Relaxed structures: Ti2Sn3O10

The Ti and Sn atoms of Ti2Sn3O10 were arranged in different patterns on the sites that they share. All patterns used one cell of 30 atoms with 10 of these sites, and the atoms and the lattice relaxed.

Ti2Sn3O10 (Cmm2), relaxed in PBE:
{"group": "Cmm2", "cell": {"a": 6.716, "b": 6.725, "c": 15.693}, "sites": [["O", "4d", 0.1906, 0.5, 0.1947], ["O", "4d", 0.1938, 0.5, 0.801], ["O", "4d", 0.1986, 0.5, 0.0075], ["O", "4d", 0.2032, 0.5, 0.5975], ["O", "4d", 0.2033, 0.5, 0.4], ["O", "4e", 0, 0.1854, 0.4991], ["O", "4e", 0, 0.1898, 0.694], ["O", "4e", 0, 0.19, 0.9066], ["O", "4e", 0, 0.1903, 0.3043], ["O", "4e", 0, 0.1983, 0.095], ["Sn", "2a", 0, 0, 0.1991], ["Sn", "2a", 0, 0, 0.8004], ["Sn", "2b", 0, 0.5, 0.2991], ["Sn", "2b", 0, 0.5, 0.4986], ["Sn", "2b", 0, 0.5, 0.6978], ["Sn", "2b", 0, 0.5, 0.9048], ["Ti", "2a", 0, 0, 0.005], ["Ti", "2a", 0, 0, 0.4028], ["Ti", "2a", 0, 0, 0.5961], ["Ti", "2b", 0, 0.5, 0.097]]}
